Computed properties of SnGeSe4 (P-421m)

This crystal was built from SnGeO4 (P-421m; itself made from SnO2 by substitution) by replacing O by Se.

Structure relaxed by PBEsol in a DFT program. Relaxed separately: the machine-learned potential MACE-MPA-0+D3(BJ) and r2SCAN.

Computing times, on virtual CPUs of a shared Intel Xeon (Granite Rapids) server
Method | k-points | One run
PBEsol | 5×5×4 | 2.9 min on 1 CPU
r2SCAN | 5×5×4 | 98 s on 1 CPU
MACE-MPA-0+D3(BJ) | n/a | under 1 s on 1 CPU
One run is the wall time to compute the 12-atom cell from scratch, at fixed geometry with those k-points, plus any analysis of its bands, orbitals and charges, which differs between methods.

A machine-learned potential finds that this structure, once disturbed, distorts and gains at least 160 meV per atom.

Tetragonal, P-421m (No. 113), with a = 6.243 Å, c = 7.776 Å
Se 4e (0.309, 0.191, 0.136), 4e (0.299, 0.201, 0.612)
Ge 2c (1/2, 0, 0.378)
Sn 2c (0, 1/2, 0.131)

Sn has 6 Se at 2.67 to 2.73 Å; Ge has 6 Se at 2.53 to 2.64 Å.

Property | PBEsol | MACE-MPA-0+D3(BJ) | r2SCAN
Formation energy (eV/atom) | −0.039 | −0.090 | −0.063
Volume per atom (Å³) | 25.26 | 25.25 | 25.78
Highest TO phonon at Γ (cm⁻¹) | 209 | 187 | n/a

It has no band gap in PBEsol.

At 0 K, PBEsol finds it unstable, with imaginary vibration at the zone centre (down to 75i cm⁻¹).